Orthorhombic Zr2NiZnGe2 from first principles

The starting structure is that of HfCuGe (I4/mmm), with Hf replaced by Zr and Cu replaced by equal parts of Ni and Zn in one ordered arrangement.

Method
We optimised the atoms and lattice with plane-wave PBEsol in VASP, keeping the symmetry. For comparison we relaxed it with the machine-learned potential SevenNet-l3i5.

Computing times, on virtual CPUs of a shared server
Method | k-points | One run
PBEsol (VASP) | 11×11×11 | 6.4 min on 2 CPUs
SevenNet-l3i5 | n/a | under 1 s on 1 CPU
One run is the wall time to compute the 6-atom cell from scratch, at fixed geometry with those k-points, plus any analysis of its bands, orbitals and charges, which differs between methods.

The density of states is a broadened average over interpolated bands, and can be 20% or more from the value at the Fermi level itself. The properties listed below are for a state with no moment on Ni.

Properties
Property | PBEsol | SevenNet-l3i5
Formation energy (eV/atom) | −0.733 | −0.680
Volume per atom (Å³) | 16.04 | 16.71
Bulk modulus (GPa) | n/a | 126
Density of states at E_F (states/eV per atom) | 0.41 | n/a

It has no band gap in PBEsol, and the states at the Fermi level are mainly Zr d and Ni d.

Stability
At 0 K, SevenNet-l3i5 finds no imaginary vibration in a supercell of 24 atoms.

Structure
data_Zr2NiZnGe2
_symmetry_space_group_name_H-M 'Immm'
_symmetry_Int_Tables_number 71
_cell_length_a 3.713
_cell_length_b 3.83
_cell_length_c 13.533
_cell_angle_alpha 90
_cell_angle_beta 90
_cell_angle_gamma 90
loop_
_atom_site_label
_atom_site_fract_x
_atom_site_fract_y
_atom_site_fract_z
Ni1 0.5 0 0
Zn1 0 0.5 0
Ge1 0 0 0.1263
Zr1 0 0 0.3306